Relaxed structures: Co2PtNi9

The amount of Cu in Co2PtNi9 was varied, by putting it in place of one Ni atom (site 4 of 4) in cells of 24 and 12 atoms. In each cell the atoms and the lattice relaxed.

Cu substituting for Ni (site 4 of 4) in Co2PtNi9 (P4/mmm), 5.56% Cu, spin-polarized, relaxed in PBE (VASP):
{"group": "I4mm", "cell": {"a": 5.062, "c": 21.313}, "sites": [["Co", "4b", 0, 0.5, 0.1682], ["Co", "4b", 0, 0.5, 0.3319], ["Cu", "2a", 0, 0, 0.1694], ["Ni", "2a", 0, 0, 0.3308], ["Ni", "2a", 0, 0, 0.4989], ["Ni", "2a", 0, 0, 0.6693], ["Ni", "2a", 0, 0, 0.8314], ["Ni", "2a", 0, 0, 0.9998], ["Ni", "8c", 0.2482, 0.2482, 0.7506], ["Ni", "8c", 0.2485, 0.2485, 0.5881], ["Ni", "8c", 0.2499, 0.2499, 0.4114], ["Pt", "4b", 0, 0.5, 0.4999]]}

Cu substituting for Ni (site 4 of 4) in Co2PtNi9 (P4/mmm), 11.1% Cu, spin-polarized, relaxed in PBE (VASP):
12
Lattice="3.593 0 0 0 3.593 0 0 0 10.6183" pbc="T T T"
Ni 1.797 0 1.86
Ni 0 1.797 1.86
Co 0 0 3.574
Cu 1.797 1.797 3.596
Ni 1.797 0 5.333
Ni 0 1.797 5.333
Ni 1.797 1.797 7.036
Co 0 0 7.05
Ni 1.797 0 8.737
Ni 0 1.797 8.737
Pt 0 0 10.614
Ni 1.797 1.797 10.596
